Tetragonal MgCdSn2P4 from first principles

The starting structure is that of MgSnP2 (I-42d), with half of the Mg replaced by Cd in one ordered arrangement.

Method
VASP relaxed the cell in PBEsol, with PBE PAW potentials (Mg, P, Cd, Sn_d), a 450 eV cutoff, Gaussian smearing of 0.02 eV. That geometry also served for the hybrid HSE06@PBE (GPAW) and r2SCAN (VASP). A copy was also relaxed with the machine-learned potential PET-OMat-S.

Computing times, on virtual CPUs of a shared server
Method | k-points | One run
PBEsol (VASP) | 6×6×6 | not given
r2SCAN (VASP) | 6×6×6 | not given
HSE06@PBE (GPAW) | 3×3×3 | 3.7 min on 2 CPUs
PET-OMat-S | n/a | under 1 s on 1 CPU
One run is the wall time to compute the 8-atom cell from scratch, at fixed geometry with those k-points, plus any analysis of its bands, orbitals and charges, which differs between methods.

The formation energy's elemental references include orthorhombic P.

Structure
{"space_group": "I-4 (No. 82)", "abc_angstrom": [5.89, 5.89, 11.503], "angles": [90, 90, 90], "sites": [["Mg", "2b", 0, 0, 0.5], ["P", "8g", 0.2481, 0.254, 0.376], ["Cd", "2d", 0.5, 0, 0.25], ["Sn", "2c", 0, 0.5, 0.25], ["Sn", "2a", 0, 0, 0]]}

Mg has 4 P at 2.53 Å; Cd has 4 P at 2.56 Å; Sn has 4 P at 2.52 Å.

Properties
Property | Method and value
Band gap (eV) | PBEsol gives 0.87, HSE06@PBE gives 1.63, r2SCAN gives 1.36
Formation energy (eV/atom) | PBEsol gives −0.190, PET-OMat-S gives −0.222
Volume per atom (Å³) | PBEsol gives 24.94, PET-OMat-S gives 25.86
Bulk modulus (GPa) | PET-OMat-S gives 55
Harmonic-mean electron mass (m_e) | PBEsol gives 0.086
Harmonic-mean hole mass (m_e) | PBEsol gives 0.19

In PBEsol the gap is direct; the valence edge is mainly P p; the conduction edge is mainly P s and Sn s.

Stability
At 0 K, PET-OMat-S finds no imaginary vibration in a supercell of 64 atoms.